PbZnSSe (P-6m2)

PbZnSSe was derived from SnZnSSe (P-6m2; itself made from GaSe by substitution) by replacing Sn by Pb.

The geometry is from rev-vdW-DF2 (VASP, 500 eV cutoff) under symmetry constraints.

Computing times, on virtual CPUs of a shared server
Method | k-points | One run
rev-vdW-DF2 (VASP) | 7×7×2 | 2.9 min on 4 CPUs
One run is the wall time to compute the 8-atom cell from scratch, at fixed geometry with those k-points, plus any analysis of its bands, orbitals and charges, which differs between methods.

A machine-learned potential finds that this structure, once disturbed, distorts and gains at least 33 meV per atom.

data_PbZnSSe
_symmetry_space_group_name_H-M 'P-6m2'
_symmetry_Int_Tables_number 187
_cell_length_a 4.031
_cell_length_b 4.031
_cell_length_c 16.805
_cell_angle_alpha 90
_cell_angle_beta 90
_cell_angle_gamma 120
loop_
_atom_site_label
_atom_site_fract_x
_atom_site_fract_y
_atom_site_fract_z
S1 0.6667 0.3333 0.2003
Zn1 0.6667 0.3333 0.3553
Se1 0.3333 0.6667 0.3893
Pb1 0 0 0.1163

Zn has 1 S at 2.60 and 3 Se at 2.40 Å; Pb has 3 S at 2.72 Å.

Property | rev-vdW-DF2
Volume per atom (Å³) | 29.56

It has no band gap in rev-vdW-DF2. Local-orbital LDA in the program CP2K disagrees on the volume per atom, giving 27.06 Å³.